Relaxed structures: HfZr2V2N5

Biaxial strain was applied to HfZr2V2N5 in the (11-20) plane. Positive strain is tensile. Indices refer to the conventional cell of the ordered crystal (R-3m). The atoms and the rest of the lattice relaxed, so that the only stress is the imposed one.

HfZr2V2N5 (R-3m), +1.5% biaxial strain in the (11-20) plane, relaxed in PBEsol (VASP):
{"group": "C2/m", "cell": {"a": 5.476, "b": 3.08, "c": 12.689, "beta": 98.27}, "sites": [["Hf", "2d", 0, 0.5, 0.5], ["N", "2a", 0, 0, 0], ["N", "4i", 0.0928, 0.5, 0.7836], ["N", "4i", 0.2012, 0, 0.6008], ["V", "4i", 0.1022, 0, 0.3025], ["Zr", "4i", 0.2037, 0.5, 0.1104]]}

HfZr2V2N5 (R-3m), +3% biaxial strain in the (11-20) plane, relaxed in PBEsol (VASP):
{"group": "C2/m", "cell": {"a": 5.557, "b": 3.05, "c": 12.877, "beta": 98.27}, "sites": [["Hf", "2d", 0, 0.5, 0.5], ["N", "2a", 0, 0, 0], ["N", "4i", 0.0908, 0.5, 0.7837], ["N", "4i", 0.2019, 0, 0.6003], ["V", "4i", 0.104, 0, 0.3022], ["Zr", "4i", 0.2039, 0.5, 0.1101]]}

HfZr2V2N5 (R-3m), +4.5% biaxial strain in the (11-20) plane, relaxed in PBEsol (VASP):
{"group": "C2/m", "cell": {"a": 5.637, "b": 3.024, "c": 13.064, "beta": 98.27}, "sites": [["Hf", "2d", 0, 0.5, 0.5], ["N", "2a", 0, 0, 0], ["N", "4i", 0.0882, 0.5, 0.7837], ["N", "4i", 0.2024, 0, 0.5997], ["V", "4i", 0.107, 0, 0.3014], ["Zr", "4i", 0.2041, 0.5, 0.11]]}

HfZr2V2N5 (R-3m), +4.5% biaxial strain in the (11-20) plane, other dimensions held, relaxed in PBEsol (VASP):
{"group": "C2/m", "cell": {"a": 5.637, "b": 3.115, "c": 13.064, "beta": 98.27}, "sites": [["Hf", "2d", 0, 0.5, 0.5], ["N", "2a", 0, 0, 0], ["N", "4i", 0.0907, 0.5, 0.7846], ["N", "4i", 0.2011, 0, 0.5984], ["V", "4i", 0.105, 0, 0.2998], ["Zr", "4i", 0.2038, 0.5, 0.1106]]}
